Cubic CuPdAgIn from first principles

CuPdAgIn was modelled from MnPdAgIn (F-43m) by replacing Mn by Cu.

How was it computed?
PBEsol: plane-wave DFT (our DFT code), gave the structure
MACE-MPA-0: machine-learned potential, relaxed for itself
r2SCAN: meta-GGA DFT (our DFT code), relaxed for itself
PBE: plane-wave DFT (GPAW), relaxed for itself

Computing times, on virtual CPUs of a shared Intel Xeon (Granite Rapids) server
Method | k-points | One run
PBEsol (our DFT code) | 10×10×10 | 34 s on 1 CPU
PBE (GPAW) | 10×10×10 | not given
r2SCAN (our DFT code) | 10×10×10 | 22 s on 1 CPU
MACE-MPA-0 | n/a | under 1 s on 1 CPU
One run is the wall time to compute the 4-atom cell from scratch, at fixed geometry with those k-points, plus any analysis of its bands, orbitals and charges, which differs between methods.

A machine-learned potential finds that this structure, once disturbed, distorts and gains at least 20 meV per atom. The density of states is a broadened average over interpolated bands, and can be 20% or more from the value at the Fermi level itself. The Fermi velocity is from interpolated bands, which at times puts it 10 to 20% too low.

What does the calculation predict?
Property | PBEsol | MACE-MPA-0 | r2SCAN | PBE
Formation energy (eV/atom) | −0.176 | −0.171 | −0.183 | −0.166
Volume per atom (Å³) | 15.67 | 16.61 | 16.02 | 16.56
Density of states at E_F (states/eV per atom) | 0.33 | n/a | 0.31 | 0.34
Highest phonon at Γ (cm⁻¹) | 176 | 158 | n/a | n/a
Mean Fermi velocity (10⁵ m/s) | 11.1 | n/a | 11.7 | 10.9

It has no band gap in PBEsol, and the states at the Fermi level are mainly In p and Pd d.

What is known of its stability?
At 0 K, PBEsol finds almost no stiffness against one strain.

Where are the atoms?
The crystal is cubic (F-43m). Its primitive cell in JSON:
{"lattice_angstrom": [[0.0, 3.1528, 3.1528], [3.1528, 0.0, 3.1528], [3.1528, 3.1528, 0.0]], "species": ["Cu", "Pd", "Ag", "In"], "fractional": [[0.5, 0.5, 0.5], [0.75, 0.75, 0.75], [0.25, 0.25, 0.25], [0.0, 0.0, 0.0]]}